Computed properties of In2C3N6 (C2/m)

In2C3N6 was derived from Y2C3N6 (C2/m) by replacing Y by In.

Method
The geometry is from r2SCAN (our DFT code, 500 eV cutoff) under symmetry constraints. Single-point runs followed with G0W0@r2SCAN (VASP). Values from PBEsol (our DFT code) follow a separate relaxation.

Computing times, on virtual CPUs of a shared AMD EPYC server
Method | k-points | One run
r2SCAN (our DFT code) | 7×5×7 | 67 s on 1 CPU
PBEsol (our DFT code) | 7×5×7 | 30 s on 1 CPU
SCAN (VASP) | 7×5×7 | not given
HLE17 (VASP) | 7×5×7 | not given
HSE06 (our DFT code) | 4×3×4 | 51 s on 1 CPU
DD-RSH-CAM+SOC (our DFT code) | 4×3×4 | 4.8 min on 2 CPUs
G0W0@r2SCAN (VASP) | 4×3×4 | not given
evGW0@r2SCAN (VASP) | 3×2×3 | not given
One run is the wall time to compute the 11-atom cell from scratch, at fixed geometry with those k-points, plus any analysis of its bands, orbitals and charges, which differs between methods. One run of DD-RSH-CAM+SOC (our DFT code) leaves out the run for its permittivity.

The G0W0@r2SCAN k-mesh misses a band edge, which was reached by a step of 0.08 eV along the r2SCAN bands. The formation energy's elemental references include diamond-cubic C.

Structure
The crystal is monoclinic (C2/m). Its primitive cell in POSCAR format:
In2C3N6
1.0
0 3.6191 0
-0.2547 0 5.1722
6.7931 -1.8096 0.3089
C N In
3 6 2
Direct
0 0 0
0.3283 0.8885 0.6565
0.6717 0.1115 0.3435
0.0058 0.236 0.0115
0.9942 0.764 0.9885
0.3122 0.6475 0.6245
0.6878 0.3525 0.3755
0.3391 0.1163 0.6782
0.6609 0.8837 0.3218
0.1357 0.5706 0.2713
0.8643 0.4294 0.7287

Stability
At 0 K, r2SCAN finds no imaginary vibration at the zone centre. In r2SCAN it is unstable against its elements.

Properties
Property | Method and value
Band gap (eV) | r2SCAN gives 1.40, G0W0@r2SCAN gives 2.52, PBEsol gives 1.07
Formation energy (eV/atom) | r2SCAN gives 0.054, PBEsol gives 0.147
Volume per atom (Å³) | r2SCAN gives 11.59, PBEsol gives 11.50
Mean static permittivity | r2SCAN gives 28.6, PBEsol gives 26.9

In r2SCAN the gap is indirect; the valence edge is mainly N p; the conduction edge is mainly In s and C p. The self-consistent evGW0@r2SCAN in the program VASP gives a band gap of 2.62 eV. The machine-learned potential SevenNet-0 has no result, as it relaxes the crystal to another structure.